Ti4Rh4Sb3As (P-43m)

This crystal was derived from TiRhAs (F-43m) by replacing 75% of the As by P in an ordered pattern, then replacing P by Sb.

The geometry is from HSE06 (VASP, 450 eV cutoff) under symmetry constraints. Single-point runs followed with the hybrid DD-PBE0 (VASP). Values from r2SCAN (VASP) and PBEsol (GPAW) follow a separate relaxation.

Computing times, on virtual CPUs of a shared AMD EPYC server
Method | k-points | One run
HSE06 (VASP) | 2×2×2 | not given
PBEsol (GPAW) | 4×4×4 | 4.6 min on 2 CPUs
r2SCAN (VASP) | 4×4×4 | not given
DD-PBE0 (VASP) | 2×2×2 | not given
One run is the wall time to compute the 12-atom cell from scratch, at fixed geometry with those k-points, plus any analysis of its bands, orbitals and charges, which differs between methods. One run of DD-PBE0 (VASP) leaves out the run for its permittivity. Semilocal runs correct the energies, forces and stresses of HSE06 (VASP) for a coarse k-mesh, and a single run's time leaves them out.

Spin-orbit coupling is left out of the properties listed below, though the crystal holds Sb. Optical values are for the mean permittivity over polarisations, from direct transitions, broadened by 0.1 eV or more, and lack excitons, local fields and phonons. They have a k-mesh of their own (10×10×10), which can leave them a few per cent off. For DD-PBE0 they come from the transitions of r2SCAN, all moved by the difference between the direct gaps, which can jump by a few tenths of an eV where that gap changes its k-point or its bands. For HSE06 they come from its own bands, often on a coarser mesh. The onset of absorption is not the band gap. In tests on known crystals, it was typically 23% too low in PBEsol and 8% too low in r2SCAN, but 9% too high with the hybrid HSE06. In tests on transparent crystals, the index at 589 nm was typically 11% too high in PBEsol and 6% too high in r2SCAN, and 3 or 4% off with the hybrid HSE06. In tests on known crystals, the index and extinction at 193 nm were typically 0.1 off, and at times 0.6. A method whose gap is too narrow can find absorption in a crystal that is really transparent at that wavelength. DD-PBE0 is a dielectric-dependent global hybrid on PBE, whose share of exact exchange is 1/ε∞. By the cell's electronic permittivity in PBEsol, 1/ε∞ is 5.3%. The HSE06 k-mesh is coarse, which can put its gap about 0.1 eV off.

The crystal is cubic (P-43m). Its primitive cell in POSCAR format:
Ti4Rh4Sb3As
1.0
-6.0098 0 0
0 0 6.0098
0 6.0098 0
Ti Sb As Rh
4 3 1 4
Direct
0 0 0
0 0.5 0.5
0.5 0 0.5
0.5 0.5 0
0.5 0.5 0.5
0.5 0 0
0 0.5 0
0 0 0.5
0.245 0.755 0.745
0.245 0.245 0.255
0.755 0.755 0.255
0.755 0.245 0.745

Property | HSE06 | r2SCAN | DD-PBE0 | PBEsol
Band gap (eV) | 1.55 | 0.94 | 1.08 | 0.74
Formation energy (eV/atom) | −1.093 | −0.950 | n/a | −0.843
Volume per atom (Å³) | 18.09 | 18.44 | n/a | 18.13
Onset of strong absorption (10 per μm), in eV | 2.50 | 1.92 | 2.05 | 1.76
Reflectance at 589 nm (%) | 41.4 | 57.7 | 54.1 | 62.0
Refractive index at 589 nm | 4.61 | 6.76 | 6.48 | 6.19
Extinction coefficient at 193 nm | 1.99 | 2.34 | 2.41 | 2.09
Harmonic-mean electron mass (m_e) | n/a | 0.612 | n/a | n/a
Harmonic-mean hole mass (m_e) | n/a | 0.62 | n/a | n/a

In HSE06 the gap is direct; the valence edge is mainly Ti d; the conduction edge is mainly Ti d.

At 0 K, SOGGA in the program VASP finds no imaginary vibration at the zone centre.